Relaxed structures: Ir2NiCu2Al3

One point defect at a time was put into Ir2NiCu2Al3: Ir-on-Cu antisite; H interstitial. The perfect cell has 32 atoms. Its lattice was held, and the atoms relaxed.

Ir2NiCu2Al3 (Cmm2), relaxed in r2SCAN+rVV10:
{"group": "Cmm2", "cell": {"a": 5.181, "b": 7.598, "c": 5.214}, "sites": [["Al", "2a", 0, 0, 0.8082], ["Al", "4c", 0.25, 0.25, 0.4866], ["Cu", "4c", 0.25, 0.25, 0.0004], ["Ir", "2a", 0, 0, 0.2993], ["Ir", "2b", 0, 0.5, 0.7099], ["Ni", "2b", 0, 0.5, 0.2086]]}

A neutral Ir-on-Cu antisite in Ir2NiCu2Al3 (Cmm2), 32-atom cell, relaxed in r2SCAN:
32
Lattice="5.1951 0 -5.2276 -5.1951 0 -5.2276 5.1951 7.6179 0" pbc="T T T"
Cu 1.299 1.904 -10.439
Ir 0.05 0.01 -8.909
Ir 2.547 3.799 -8.909
Al 1.299 1.904 -7.891
Al 3.896 5.713 -7.908
Ir 2.591 0.008 -6.754
Ir 0.006 3.801 -6.754
Ir 5.341 3.832 -6.741
Ir 2.452 7.595 -6.741
Al 2.6 3.81 -6.247
Al 5.192 7.616 -6.247
Ir 3.896 5.713 -5.284
Cu -1.292 1.878 -5.241
Cu 1.299 1.904 -5.222
Cu 3.89 1.931 -5.241
Cu 1.253 5.704 -5.212
Cu 6.54 5.723 -5.212
Ni -2.554 0.018 -4.136
Ni 2.647 0.003 -4.121
Ni -0.049 3.806 -4.121
Ni 5.151 3.791 -4.136
Ir 0.062 0.02 -3.624
Ir 2.536 3.789 -3.624
Al -1.281 1.947 -2.688
Al 1.299 1.904 -2.654
Al 3.878 1.862 -2.688
Al 1.313 5.744 -2.678
Al 3.896 5.713 -2.717
Al 6.48 5.683 -2.678
Al -0.065 0.012 -1.005
Al 2.663 3.797 -1.005
Cu 3.896 5.713 -0.003

A neutral Ir-on-Cu antisite in Ir2NiCu2Al3 (Cmm2), 32-atom cell, relaxed in PBEsol:
32
Lattice="5.1874 0 -5.2148 -5.1874 0 -5.2148 5.1874 7.6002 0" pbc="T T T"
Cu 1.297 1.9 -10.416
Ir 0.049 0.01 -8.89
Ir 2.544 3.79 -8.89
Al 1.297 1.9 -7.878
Al 3.891 5.7 -7.894
Ir 2.584 0.009 -6.724
Ir 0.009 3.791 -6.724
Ir 5.329 3.822 -6.715
Ir 2.452 7.578 -6.715
Al -0.002 0.003 -6.232
Al 2.596 3.797 -6.232
Ir 3.891 5.7 -5.273
Cu -1.29 1.876 -5.23
Cu 1.297 1.9 -5.208
Cu 3.884 1.924 -5.23
Cu 1.255 5.694 -5.199
Cu 6.526 5.707 -5.199
Ni -2.548 0.02 -4.121
Ni 2.645 0.001 -4.109
Ni -0.051 3.799 -4.109
Ni 5.141 3.78 -4.121
Ir 0.062 0.014 -3.624
Ir 2.531 3.786 -3.624
Al -1.279 1.938 -2.687
Al 1.297 1.9 -2.655
Al 3.873 1.862 -2.687
Al 1.311 5.732 -2.672
Al 3.891 5.7 -2.707
Al 6.47 5.668 -2.672
Al -0.064 0.013 -1.002
Al 2.657 3.787 -1.002
Cu 3.891 5.7 -0.005

A neutral Ir-on-Cu antisite in Ir2NiCu2Al3 (Cmm2), 32-atom cell, relaxed in r2SCAN+rVV10:
32
Lattice="5.1812 0 -5.214 -5.1812 0 -5.214 5.1812 7.5976 0" pbc="T T T"
Cu 1.295 1.899 -10.412
Ir 0.052 0.01 -8.89
Ir 2.538 3.789 -8.89
Al 1.295 1.899 -7.87
Al 3.886 5.698 -7.89
Ir 2.581 0.008 -6.731
Ir 0.009 3.791 -6.731
Ir 5.327 3.822 -6.72
Ir 2.445 7.574 -6.72
Al -0.004 0.001 -6.235
Al 2.595 3.798 -6.235
Ir 3.886 5.698 -5.269
Cu -1.289 1.873 -5.228
Cu 1.295 1.899 -5.206
Cu 3.88 1.926 -5.228
Cu 1.249 5.689 -5.197
Cu 6.522 5.707 -5.197
Ni -2.545 0.021 -4.123
Ni 2.642 0.002 -4.11
Ni -0.051 3.796 -4.11
Ni 5.135 3.778 -4.123
Ir 0.063 0.02 -3.619
Ir 2.527 3.779 -3.619
Al -1.277 1.942 -2.681
Al 3.868 1.857 -2.681
Al 1.309 5.729 -2.67
Al 3.886 5.698 -2.707
Al 6.463 5.667 -2.67
Al 1.295 1.899 -2.647
Al -0.066 0.013 -1.004
Al 2.657 3.786 -1.004
Cu 3.886 5.698 -0.003

A neutral H interstitial in Ir2NiCu2Al3 (Cmm2), 32-atom cell, relaxed in r2SCAN:
33
Lattice="5.1951 0 -5.2276 -5.1951 0 -5.2276 5.1951 7.6179 0" pbc="T T T"
Ir 0.009 0.006 -8.895
Ir 2.598 3.816 -8.89
Al 1.275 1.931 -7.979
Al 3.896 5.726 -7.929
Ir 0.008 3.813 -6.76
Ir 5.188 3.813 -6.76
Ir 2.598 7.616 -6.754
Ir 7.793 7.607 -6.788
H 2.598 1.588 -6.189
Al 2.598 3.855 -6.234
Al 5.19 7.615 -6.241
Cu -1.308 1.915 -5.259
Cu 1.226 1.937 -5.181
Cu 3.969 1.937 -5.181
Cu 1.296 5.728 -5.236
Cu 3.899 5.728 -5.236
Cu 6.499 5.727 -5.242
Ni -2.598 0.012 -4.164
Ni -0.005 3.84 -4.148
Ni 5.201 3.84 -4.148
Ni 7.793 7.61 -4.134
Ir -0.009 0.006 -3.667
Ir 2.598 3.805 -3.665
Al -1.275 1.931 -2.752
Al 1.305 1.904 -2.669
Al 3.891 1.904 -2.669
Al 1.293 5.7 -2.705
Al 3.902 5.7 -2.705
Al 6.494 5.726 -2.701
Al 2.598 3.827 -1.008
Al 5.2 7.615 -1.013
Cu 1.308 1.915 -0.031
Cu 3.891 5.727 -0.014

A neutral H interstitial in Ir2NiCu2Al3 (Cmm2), 32-atom cell, relaxed in PBEsol:
33
Lattice="5.1874 0 -5.2148 -5.1874 0 -5.2148 5.1874 7.6002 0" pbc="T T T"
Ir 0.008 0.006 -8.878
Ir 2.594 3.808 -8.874
Al 1.274 1.926 -7.961
Al 3.89 5.712 -7.913
Ir 7.781 7.581 -6.76
Ir 0.007 3.805 -6.731
Ir 5.18 3.805 -6.731
Ir 2.594 7.598 -6.728
H 2.594 1.597 -6.179
Al 2.594 3.843 -6.219
Al 5.184 7.598 -6.225
Cu -1.306 1.91 -5.247
Cu 1.225 1.931 -5.169
Cu 3.962 1.931 -5.169
Cu 1.295 5.714 -5.225
Cu 3.892 5.714 -5.225
Cu 6.489 5.713 -5.23
Ni -2.594 0.013 -4.149
Ni -0.006 3.831 -4.134
Ni 5.194 3.831 -4.134
Ni 7.781 7.597 -4.124
Ir -0.008 0.006 -3.663
Ir 2.594 3.795 -3.661
Al -1.274 1.926 -2.746
Al 1.302 1.9 -2.665
Al 3.885 1.9 -2.665
Al 1.29 5.685 -2.704
Al 3.897 5.685 -2.704
Al 6.485 5.712 -2.698
Al 2.594 3.819 -1.006
Al 5.191 7.598 -1.01
Cu 1.306 1.91 -0.032
Cu 3.886 5.713 -0.015

A neutral H interstitial in Ir2NiCu2Al3 (Cmm2), 32-atom cell, relaxed in r2SCAN+rVV10:
33
Lattice="5.1812 0 -5.214 -5.1812 0 -5.214 5.1812 7.5976 0" pbc="T T T"
Ir 0.011 0.006 -8.875
Ir 2.591 3.807 -8.871
Al 1.272 1.927 -7.958
Al 3.886 5.711 -7.908
Ir 7.772 7.586 -6.768
Ir 0.008 3.803 -6.738
Ir 5.173 3.803 -6.738
Ir 2.591 7.595 -6.732
H 2.591 1.593 -6.182
Al 2.591 3.843 -6.219
Al 5.177 7.595 -6.226
Cu -1.304 1.91 -5.244
Cu 1.224 1.93 -5.166
Cu 3.957 1.93 -5.166
Cu 1.292 5.711 -5.222
Cu 3.889 5.711 -5.222
Cu 6.482 5.712 -5.227
Cu 9.062 5.712 -5.227
Ni -2.591 0.011 -4.152
Ni -0.006 3.829 -4.135
Ni 5.187 3.829 -4.135
Ni 7.772 7.59 -4.121
Ir -0.011 0.006 -3.661
Ir 2.591 3.794 -3.658
Al -1.272 1.927 -2.744
Al 1.301 1.898 -2.662
Al 3.88 1.898 -2.662
Al 1.289 5.683 -2.697
Al 3.892 5.683 -2.697
Al 6.476 5.711 -2.694
Al 2.591 3.818 -1.008
Al 5.185 7.595 -1.012
Cu 1.304 1.91 -0.03
